Relaxed structures: Ni2CuSn4

In Ni2CuSn4, every Sn atom was replaced by Al or In. Each began in the structure of Ni2CuSn4, and the atoms and the lattice relaxed within its symmetry.

Ni2CuSn4 (R-3m), relaxed in PBEsol (our DFT code):
{"group": "R-3m", "cell": {"a": 4.158, "c": 25.763}, "sites": [["Cu", "3a", 0, 0, 0], ["Ni", "6c", 0, 0, 0.0962], ["Sn", "6c", 0, 0, 0.2017], ["Sn", "6c", 0, 0, 0.3832]]}

Ni2CuSn4 (R-3m), relaxed in vdW-DF3-opt2 (Quantum ESPRESSO):
{"group": "R-3m", "cell": {"a": 4.191, "c": 26.02}, "sites": [["Cu", "3a", 0, 0, 0], ["Ni", "6c", 0, 0, 0.0961], ["Sn", "6c", 0, 0, 0.2018], ["Sn", "6c", 0, 0, 0.3831]]}

Ni2CuSn4 (R-3m), relaxed in r2SCAN+rVV10 (our DFT code):
{"group": "R-3m", "cell": {"a": 4.158, "c": 25.79}, "sites": [["Cu", "3a", 0, 0, 0], ["Ni", "6c", 0, 0, 0.0963], ["Sn", "6c", 0, 0, 0.2016], ["Sn", "6c", 0, 0, 0.3837]]}

Ni2CuSn4 (R-3m), relaxed in HSE06 (our DFT code):
{"group": "R-3m", "cell": {"a": 4.158, "c": 26.111}, "sites": [["Cu", "3a", 0, 0, 0], ["Ni", "6c", 0, 0, 0.097], ["Sn", "6c", 0, 0, 0.2015], ["Sn", "6c", 0, 0, 0.3843]]}

Ni2CuSn4 (R-3m), relaxed in AM05 (SIESTA):
{"group": "R-3m", "cell": {"a": 4.178, "c": 25.758}, "sites": [["Cu", "3a", 0, 0, 0], ["Ni", "6c", 0, 0, 0.0959], ["Sn", "6c", 0, 0, 0.2018], ["Sn", "6c", 0, 0, 0.3834]]}

Ni2CuAl4 (R-3m), relaxed in r2SCAN (our DFT code):
{"group": "R-3m", "cell": {"a": 3.819, "c": 24.639}, "sites": [["Al", "6c", 0, 0, 0.1984], ["Al", "6c", 0, 0, 0.3883], ["Cu", "3a", 0, 0, 0], ["Ni", "6c", 0, 0, 0.0975]]}

Ni2CuAl4 (R-3m), relaxed in PBEsol (our DFT code):
{"group": "R-3m", "cell": {"a": 3.802, "c": 24.653}, "sites": [["Al", "6c", 0, 0, 0.1985], ["Al", "6c", 0, 0, 0.3869], ["Cu", "3a", 0, 0, 0], ["Ni", "6c", 0, 0, 0.0974]]}

Ni2CuAl4 (R-3m), relaxed in r2SCAN+rVV10 (our DFT code):
{"group": "R-3m", "cell": {"a": 3.807, "c": 24.61}, "sites": [["Al", "6c", 0, 0, 0.1984], ["Al", "6c", 0, 0, 0.3878], ["Cu", "3a", 0, 0, 0], ["Ni", "6c", 0, 0, 0.0974]]}

Ni2CuAl4 (R-3m), relaxed in HSE06 (our DFT code):
{"group": "R-3m", "cell": {"a": 3.77, "c": 25.398}, "sites": [["Al", "6c", 0, 0, 0.1975], ["Al", "6c", 0, 0, 0.389], ["Cu", "3a", 0, 0, 0], ["Ni", "6c", 0, 0, 0.0977]]}

Ni2CuAl4 (R-3m), relaxed in AM05 (SIESTA):
{"group": "R-3m", "cell": {"a": 3.814, "c": 24.647}, "sites": [["Al", "6c", 0, 0, 0.1986], ["Al", "6c", 0, 0, 0.3875], ["Cu", "3a", 0, 0, 0], ["Ni", "6c", 0, 0, 0.0973]]}

Ni2CuIn4 (R-3m), relaxed in vdW-DF3-opt2 (Quantum ESPRESSO):
{"group": "R-3m", "cell": {"a": 4.189, "c": 25.879}, "sites": [["Cu", "3a", 0, 0, 0], ["In", "6c", 0, 0, 0.2011], ["In", "6c", 0, 0, 0.3835], ["Ni", "6c", 0, 0, 0.0945]]}

Ni2CuIn4 (R-3m), relaxed in r2SCAN+rVV10 (our DFT code):
{"group": "R-3m", "cell": {"a": 4.195, "c": 25.422}, "sites": [["Cu", "3a", 0, 0, 0], ["In", "6c", 0, 0, 0.2014], ["In", "6c", 0, 0, 0.384], ["Ni", "6c", 0, 0, 0.0949]]}

Ni2CuIn4 (R-3m), relaxed in HSE06 (our DFT code):
{"group": "R-3m", "cell": {"a": 4.211, "c": 25.924}, "sites": [["Cu", "3a", 0, 0, 0], ["In", "6c", 0, 0, 0.201], ["In", "6c", 0, 0, 0.3857], ["Ni", "6c", 0, 0, 0.0952]]}

Ni2CuIn4 (R-3m), relaxed in AM05 (SIESTA):
{"group": "R-3m", "cell": {"a": 4.209, "c": 25.436}, "sites": [["Cu", "3a", 0, 0, 0], ["In", "6c", 0, 0, 0.2015], ["In", "6c", 0, 0, 0.3841], ["Ni", "6c", 0, 0, 0.0946]]}

Ni2CuIn4 (R-3m), held on the lattice of Ni2CuSn4, relaxed in r2SCAN (our DFT code):
{"group": "R-3m", "cell": {"a": 4.177, "c": 25.897}, "sites": [["Cu", "3a", 0, 0, 0], ["In", "6c", 0, 0, 0.2008], ["In", "6c", 0, 0, 0.3841], ["Ni", "6c", 0, 0, 0.0943]]}

Ni2CuIn4 (R-3m), held on the lattice of Ni2CuSn4, relaxed in PBEsol (our DFT code):
{"group": "R-3m", "cell": {"a": 4.158, "c": 25.764}, "sites": [["Cu", "3a", 0, 0, 0], ["In", "6c", 0, 0, 0.2009], ["In", "6c", 0, 0, 0.3836], ["Ni", "6c", 0, 0, 0.0944]]}

Ni2CuIn4 (R-3m), held on the lattice of Ni2CuSn4, relaxed in r2SCAN+rVV10 (our DFT code):
{"group": "R-3m", "cell": {"a": 4.158, "c": 25.79}, "sites": [["Cu", "3a", 0, 0, 0], ["In", "6c", 0, 0, 0.2008], ["In", "6c", 0, 0, 0.3838], ["Ni", "6c", 0, 0, 0.0943]]}

Ni2CuIn4 (R-3m), held on the lattice of Ni2CuSn4, relaxed in HSE06 (our DFT code):
{"group": "R-3m", "cell": {"a": 4.158, "c": 26.112}, "sites": [["Cu", "3a", 0, 0, 0], ["In", "6c", 0, 0, 0.2005], ["In", "6c", 0, 0, 0.385], ["Ni", "6c", 0, 0, 0.0948]]}

Ni2CuIn4 (R-3m), held on the lattice of Ni2CuSn4, relaxed in AM05 (SIESTA):
{"group": "R-3m", "cell": {"a": 4.178, "c": 25.758}, "sites": [["Cu", "3a", 0, 0, 0], ["In", "6c", 0, 0, 0.2009], ["In", "6c", 0, 0, 0.384], ["Ni", "6c", 0, 0, 0.0941]]}
